Relaxed structures: Al2CS

In Al2CS, one C atom in 16 was replaced by N, P or As. All runs used one cell of 64 atoms, in which the atoms and the lattice relaxed.

N substituting for C in Al2CS (R3m), 1 in 16, relaxed in PBE:
{"group": "R3m", "cell": {"a": 13.789, "c": 18.185}, "sites": [["Al", "3a", 0, 0, 0.0219], ["Al", "3a", 0, 0, 0.4792], ["Al", "9b", 0, 0.5, 0.0208], ["Al", "9b", 0.0005, 0.5003, 0.4798], ["Al", "9b", 0.0833, 0.1667, 0.6876], ["Al", "9b", 0.0839, 0.1677, 0.1478], ["Al", "9b", 0.1664, 0.0832, 0.8119], ["Al", "9b", 0.1672, 0.0836, 0.3545], ["Al", "18c", 0.0005, 0.2505, 0.0216], ["Al", "18c", 0.0835, 0.4164, 0.1463], ["C", "9b", 0.0834, 0.1667, 0.7929], ["C", "9b", 0.1667, 0.3334, 0.4595], ["C", "9b", 0.1669, 0.0835, 0.4597], ["C", "18c", 0.0853, 0.4181, 0.7936], ["N", "3a", 0, 0, 0.1247], ["S", "3a", 0, 0, 0.6222], ["S", "9b", 0.0003, 0.5001, 0.6224], ["S", "9b", 0.0828, 0.1655, 0.2881], ["S", "9b", 0.1655, 0.0828, 0.9578], ["S", "18c", 0.0002, 0.2506, 0.6224]]}

P substituting for C in Al2CS (R3m), 1 in 16, spin-polarized, relaxed in PBE:
{"group": "R3m", "cell": {"a": 13.912, "c": 18.247}, "sites": [["Al", "3a", 0, 0, 0.0095], ["Al", "3a", 0, 0, 0.4784], ["Al", "9b", 0.0019, 0.501, 0.4798], ["Al", "9b", 0.0831, 0.1661, 0.6879], ["Al", "9b", 0.0971, 0.1942, 0.1509], ["Al", "9b", 0.1666, 0.0833, 0.812], ["Al", "9b", 0.1671, 0.0835, 0.3542], ["Al", "9b", 0.1675, 0.335, 0.3546], ["Al", "18c", 0.0003, 0.2518, 0.0213], ["Al", "18c", 0.0032, 0.2496, 0.4789], ["C", "9b", 0.083, 0.166, 0.793], ["C", "9b", 0.1662, 0.0831, 0.4594], ["C", "9b", 0.1671, 0.3341, 0.4595], ["C", "18c", 0.0782, 0.4109, 0.7931], ["P", "3a", 0, 0, 0.1341], ["S", "3a", 0, 0, 0.6228], ["S", "9b", 0.0002, 0.5001, 0.6229], ["S", "9b", 0.0844, 0.1687, 0.29], ["S", "9b", 0.1706, 0.0853, 0.9554], ["S", "18c", 0.0001, 0.2495, 0.6228]]}
